Relaxed structures from a DFT study of Ga on B's site in BP (F-43m); neutral

They can include metastable forms, forms that only their symmetry keeps from distorting, and reference structures, such as a clean host or a free molecule. Many lattices were held, and may come from another functional.

A supercell with the defect (31 B, 1 Ga and 32 P atoms), relaxed in r2SCAN:
64
Lattice="0 9.0641 0 -9.0641 0 0 0 0 9.0641" pbc="T T T"
B -6.76 2.304 0.004
B -2.302 6.762 0.004
P -3.402 1.131 1.133
P -5.647 3.418 1.131
P -1.133 3.4 1.133
P -3.42 5.644 1.131
P -7.933 5.662 1.133
P -5.664 7.931 1.133
P -7.803 1.261 1.263
P -1.263 7.801 1.263
B -6.76 0.006 2.302
B -9.058 2.304 2.302
B -4.529 2.268 2.265
B -6.796 4.536 2.265
B -2.265 4.531 2.265
B -4.533 6.799 2.265
B -0.004 6.762 2.302
B -2.302 9.06 2.302
P -5.647 1.128 3.42
P -1.133 1.131 3.403
P -7.936 3.417 3.42
P -3.399 3.397 3.399
P -1.131 5.644 3.42
P -5.667 5.665 3.399
P -7.933 7.931 3.403
P -3.42 7.933 3.42
B -9.063 0.001 4.531
B -4.531 0.001 4.531
B -6.796 2.268 4.533
B -2.265 2.268 4.529
B -9.063 4.533 4.531
B -4.531 4.533 4.531
B -6.796 6.799 4.529
B -2.265 6.799 4.533
P -3.42 1.128 5.647
P -1.131 3.418 5.647
P -7.936 5.644 5.647
P -5.647 7.933 5.647
P -7.933 1.131 5.664
P -5.667 3.397 5.667
P -3.399 5.665 5.667
P -1.133 7.931 5.664
B -2.302 0.006 6.76
B -4.533 2.268 6.796
B -0.004 2.304 6.76
B -6.796 4.531 6.796
B -2.265 4.536 6.796
B -9.058 6.762 6.76
B -4.529 6.799 6.796
B -6.76 9.06 6.76
P -1.263 1.261 7.803
P -7.803 7.801 7.803
P -5.664 1.131 7.933
P -7.933 3.4 7.933
P -3.42 3.417 7.936
P -5.647 5.644 7.936
P -1.133 5.662 7.933
P -3.403 7.931 7.933
Ga -9.063 0.001 9.063
B -4.531 0.001 9.063
B -2.302 2.304 9.058
B -9.063 4.533 9.063
B -4.531 4.533 9.063
B -6.76 6.762 9.058

A supercell with the defect (107 B, 1 Ga and 108 P atoms), relaxed in r2SCAN:
216
Lattice="0 13.5962 0 -13.5962 0 0 0 0 13.5962" pbc="T T T"
B -9.059 0 0
B -4.537 0 0
Ga -0.001 -0.001 0.001
B -11.286 2.31 0.005
B -6.798 2.268 0
B 0 4.537 0
B -9.046 4.55 0.001
B -4.55 4.55 -0.001
B -11.328 6.798 0
B -6.798 6.798 0
B -2.267 6.798 0
B -9.046 9.047 -0.001
B -4.55 9.046 0.001
B 0 9.059 0
B -6.798 11.329 0
B -2.31 11.287 0.006
P -7.929 1.134 1.135
P -3.405 1.132 1.133
P -10.167 3.429 1.133
P -5.668 3.402 1.134
P -1.133 3.405 1.133
P -12.462 5.667 1.135
P -7.923 5.673 1.134
P -3.403 5.668 1.134
P -10.194 7.928 1.134
P -5.673 7.923 1.134
P -1.135 7.928 1.135
P -12.464 10.191 1.133
P -7.929 10.194 1.134
P -3.43 10.167 1.133
P -10.191 12.463 1.133
P -5.668 12.462 1.135
P -12.329 1.267 1.267
P -1.268 12.328 1.268
B -11.286 0.006 2.31
B -6.798 0 2.267
B -13.59 2.31 2.31
B -9.056 2.27 2.27
B -4.534 2.267 2.267
B -11.326 4.54 2.27
B -6.797 4.535 2.268
B -2.267 4.535 2.267
B -9.062 6.799 2.268
B -4.534 6.798 2.268
B 0 6.798 2.267
B -11.329 9.062 2.267
B -6.799 9.062 2.268
B -2.27 9.056 2.27
B -9.062 11.33 2.267
B -4.54 11.326 2.27
B -0.006 11.287 2.31
B -2.31 13.591 2.31
P -10.167 1.132 3.43
P -5.668 1.133 3.403
P -1.133 1.132 3.405
P -12.464 3.429 3.43
P -7.927 3.402 3.403
P -3.399 3.399 3.399
P -10.194 5.669 3.403
P -5.665 5.665 3.401
P -1.134 5.668 3.403
P -12.463 7.928 3.403
P -7.932 7.931 3.401
P -3.402 7.927 3.402
P -10.197 10.197 3.399
P -5.669 10.194 3.402
P -1.133 10.167 3.43
P -12.464 12.463 3.405
P -7.929 12.462 3.403
P -3.43 12.463 3.43
B -9.046 0.001 4.55
B -4.55 -0.001 4.55
B 0 0 4.537
B -11.326 2.27 4.54
B -6.797 2.268 4.534
B -2.267 2.267 4.534
B -9.063 4.534 4.533
B -4.532 4.532 4.532
B 0.001 4.55 4.55
B -11.328 6.799 4.534
B -6.798 6.798 4.532
B -2.268 6.798 4.534
B -0.001 9.046 4.55
B -9.064 9.064 4.532
B -4.533 9.063 4.533
B -11.329 11.33 4.534
B -6.799 11.329 4.534
B -2.27 11.326 4.54
P -12.462 1.134 5.668
P -7.924 1.133 5.673
P -3.403 1.133 5.668
P -10.194 3.402 5.669
P -5.665 3.4 5.665
P -1.134 3.402 5.668
P -12.463 5.673 5.673
P -7.931 5.666 5.666
P -3.401 5.665 5.665
P -10.196 7.931 5.665
P -5.666 7.93 5.666
P -1.134 7.923 5.673
P -12.463 10.194 5.668
P -7.932 10.195 5.665
P -3.402 10.194 5.669
P -10.194 12.462 5.668
P -5.673 12.462 5.673
P -1.135 12.462 5.668
B -11.328 0 6.798
B -6.798 0 6.798
B -2.267 0 6.798
B -9.062 2.268 6.799
B -4.534 2.268 6.797
B 0 2.268 6.798
B -11.328 4.535 6.799
B -6.798 4.533 6.798
B -2.268 4.535 6.797
B -9.063 6.798 6.798
B -4.532 6.798 6.798
B 0 6.798 6.798
B -11.328 9.062 6.797
B -6.798 9.064 6.798
B -2.268 9.062 6.799
B -9.062 11.329 6.797
B -4.534 11.329 6.799
B 0 11.329 6.798
P -10.194 1.133 7.929
P -5.673 1.133 7.924
P -1.135 1.134 7.929
P -12.463 3.402 7.929
P -7.932 3.4 7.932
P -3.403 3.402 7.927
P -10.196 5.665 7.932
P -5.666 5.666 7.931
P -1.134 5.673 7.923
P -12.463 7.923 7.924
P -7.931 7.93 7.931
P -3.401 7.931 7.932
P -10.194 10.194 7.927
P -5.665 10.195 7.932
P -1.134 10.194 7.929
P -12.462 12.462 7.929
P -7.923 12.462 7.923
P -3.403 12.462 7.929
B -9.046 -0.001 9.046
B -4.55 0.001 9.046
B -0.001 4.55 9.046
B 0.001 9.047 9.046
B 0 0 9.059
B -11.329 2.267 9.062
B -6.799 2.268 9.062
B -2.27 2.27 9.056
B -9.064 4.532 9.064
B -4.533 4.534 9.063
B -11.328 6.797 9.062
B -6.798 6.798 9.063
B -2.268 6.799 9.062
B -9.063 9.063 9.063
B -4.532 9.064 9.064
B -11.326 11.326 9.056
B -6.797 11.329 9.062
B -2.267 11.33 9.062
P -12.464 1.132 10.191
P -7.929 1.133 10.194
P -3.43 1.132 10.167
P -10.198 3.399 10.198
P -5.669 3.402 10.194
P -1.133 3.429 10.167
P -12.463 5.668 10.194
P -7.932 5.665 10.196
P -3.403 5.669 10.194
P -10.194 7.927 10.194
P -5.665 7.931 10.196
P -1.134 7.928 10.194
P -12.464 10.166 10.167
P -7.927 10.194 10.194
P -3.399 10.197 10.197
P -10.167 12.463 10.167
P -5.668 12.462 10.194
P -1.133 12.463 10.191
B -6.798 0 11.328
B -2.31 0.006 11.286
B -9.062 2.267 11.329
B -4.54 2.27 11.326
B -0.005 2.31 11.286
B -11.329 4.535 11.329
B -6.799 4.535 11.328
B -2.27 4.54 11.326
B -9.062 6.797 11.328
B -4.534 6.799 11.328
B 0 6.798 11.328
B -11.326 9.056 11.326
B -6.797 9.062 11.328
B -2.267 9.062 11.329
B -13.59 11.287 11.286
B -9.056 11.326 11.326
B -4.534 11.33 11.329
B -11.286 13.591 11.286
P -1.267 1.267 12.329
P -12.329 12.33 12.329
P -10.191 1.132 12.464
P -5.668 1.134 12.462
P -12.464 3.405 12.464
P -7.929 3.402 12.463
P -3.43 3.429 12.464
P -10.194 5.668 12.463
P -5.673 5.673 12.463
P -1.135 5.667 12.462
P -12.462 7.928 12.462
P -7.924 7.923 12.463
P -3.403 7.928 12.463
P -10.167 10.166 12.464
P -5.668 10.194 12.463
P -1.133 10.191 12.464
P -7.929 12.462 12.462
P -3.405 12.463 12.464
B -2.31 2.31 13.59
B -11.286 11.287 13.59

A supercell with the defect (31 B, 1 Ga and 32 P atoms), relaxed in HSE06 with r2SCAN's correction to the forces for the k-mesh:
64
Lattice="0 9.0329 0 -9.0329 0 0 0 0 9.0329" pbc="T T T"
B -6.735 2.298 0.003
B -2.295 6.738 0.003
P -3.391 1.127 1.13
P -5.627 3.406 1.127
P -1.13 3.388 1.13
P -7.906 5.642 1.13
P -3.409 5.624 1.127
P -5.645 7.903 1.13
P -7.773 1.26 1.263
P -1.263 7.77 1.263
B -6.735 0.005 2.295
B -9.027 2.298 2.295
B -4.513 2.26 2.257
B -6.773 4.52 2.257
B -2.257 4.516 2.257
B -0.003 6.738 2.295
B -4.517 6.776 2.257
B -2.295 9.03 2.295
P -5.627 1.124 3.409
P -1.13 1.127 3.391
P -7.908 3.406 3.409
P -3.388 3.385 3.388
P -5.648 5.645 3.388
P -1.127 5.624 3.409
P -7.906 7.903 3.391
P -3.409 7.906 3.409
B -9.032 0.001 4.515
B -4.515 0.002 4.515
B -6.773 2.26 4.517
B -2.257 2.26 4.513
B -9.031 4.518 4.515
B -4.515 4.518 4.515
B -6.773 6.776 4.513
B -2.257 6.776 4.517
P -7.906 1.127 5.645
P -3.409 1.124 5.627
P -5.648 3.385 5.648
P -1.127 3.406 5.627
P -7.909 5.624 5.627
P -3.388 5.645 5.648
P -5.627 7.906 5.627
P -1.13 7.903 5.645
B -2.295 0.005 6.735
B -0.003 2.298 6.735
B -9.027 6.738 6.735
B -6.735 9.03 6.735
B -4.517 2.26 6.773
B -6.773 4.516 6.773
B -2.257 4.52 6.773
B -4.513 6.776 6.773
P -1.263 1.261 7.772
P -7.772 7.77 7.772
P -5.645 1.127 7.906
P -7.906 3.388 7.906
P -3.409 3.406 7.909
P -5.627 5.624 7.909
P -1.13 5.642 7.906
P -3.391 7.903 7.906
Ga -9.031 0.002 9.031
B -4.515 0.001 9.032
B -2.295 2.298 9.028
B -9.032 4.518 9.032
B -4.515 4.518 9.031
B -6.735 6.738 9.028

A supercell with the defect (31 B, 1 Ga and 32 P atoms), relaxed in PBEsol with r2SCAN's correction to the forces for the k-mesh:
64
Lattice="0 9.0421 0 -9.0421 0 0 0 0 9.0421" pbc="T T T"
B -6.743 2.3 0.001
B -2.297 6.745 0.002
P -3.394 1.128 1.131
P -5.633 3.41 1.129
P -1.131 3.391 1.131
P -7.914 5.648 1.131
P -3.412 5.63 1.129
P -5.651 7.911 1.131
P -7.781 1.262 1.264
P -1.265 7.777 1.265
B -6.743 0.004 2.297
B -9.038 2.299 2.297
B -4.518 2.262 2.26
B -6.78 4.524 2.26
B -2.26 4.521 2.26
B -0.002 6.745 2.297
B -4.521 6.783 2.26
B -2.297 9.04 2.297
P -5.633 1.126 3.412
P -1.131 1.128 3.394
P -7.916 3.409 3.412
P -3.391 3.389 3.391
P -1.129 5.63 3.412
P -5.654 5.651 3.391
P -7.914 7.911 3.394
P -3.412 7.913 3.412
B -9.041 0.001 4.52
B -4.52 0.001 4.52
B -6.78 2.262 4.521
B -2.259 2.262 4.518
B -9.041 4.523 4.52
B -4.52 4.522 4.52
B -6.78 6.783 4.518
B -2.26 6.783 4.521
P -3.412 1.126 5.633
P -1.129 3.41 5.633
P -7.916 5.63 5.633
P -5.633 7.914 5.633
P -7.914 1.128 5.651
P -5.654 3.389 5.654
P -3.391 5.651 5.654
P -1.131 7.911 5.651
B -2.297 0.004 6.743
B -0.001 2.3 6.743
B -9.038 6.745 6.743
B -6.742 9.041 6.743
B -4.521 2.262 6.78
B -6.78 4.521 6.78
B -2.259 4.524 6.78
B -4.518 6.783 6.78
P -1.264 1.262 7.78
P -7.78 7.778 7.78
P -5.651 1.128 7.914
P -7.914 3.392 7.914
P -3.412 3.409 7.916
P -5.633 5.63 7.916
P -1.131 5.648 7.914
P -3.394 7.911 7.914
B -4.52 0.001 9.041
Ga 0.001 0.001 9.041
B -2.297 2.299 9.038
B -9.041 4.522 9.041
B -4.52 4.523 9.041
B -6.743 6.745 9.038
